Computed properties of Ba3SrRu2O9 (P-3m1)

This crystal was derived from Ba3CaRu2O9 (P-3m1) by replacing Ca by Sr.

PBEsol: plane-wave DFT (GPAW), gave the structure
MACE-MPA-0: machine-learned potential, relaxed for itself

Computing times, on virtual CPUs of a shared server
Method | k-points | One run
PBEsol (GPAW) | 6×6×5 | 4 min on 8 CPUs
MACE-MPA-0 | n/a | under 1 s on 1 CPU
One run is the wall time to compute the 15-atom cell from scratch, at fixed geometry with those k-points, plus any analysis of its bands, orbitals and charges, which differs between methods.

The density of states is a broadened average over interpolated bands, and can be 20% or more from the value at the Fermi level itself. PBEsol often misses the gap of magnetic compounds like this one. The spins were started parallel, and another order may lie lower.

Formation energy (eV/atom): PBEsol gives −2.092, MACE-MPA-0 gives −2.149
Spin moment per atom (μB): PBEsol gives 0.05
Volume per atom (Å³): PBEsol gives 14.19, MACE-MPA-0 gives 15.42
Bulk modulus (GPa): MACE-MPA-0 gives 85
Density of states within 0.4 eV of E_F (states/eV per atom): PBEsol gives 0.57

It has no band gap in PBEsol, and the states at the Fermi level are mainly Ru d and O p.

At 0 K, MACE-MPA-0 finds it unstable, with imaginary vibration at the zone centre (down to 52i cm⁻¹).

The crystal is trigonal, P-3m1 (No. 164), with a = 5.814 Å, c = 7.272 Å. Its sites are O 6i (0.1823, 0.3646, 0.302), 3e (0, 1/2, 0); Sr 1b (0, 0, 1/2); Ru 2d (1/3, 2/3, 0.148); Ba 2d (2/3, 1/3, 0.327), 1a (0, 0, 0).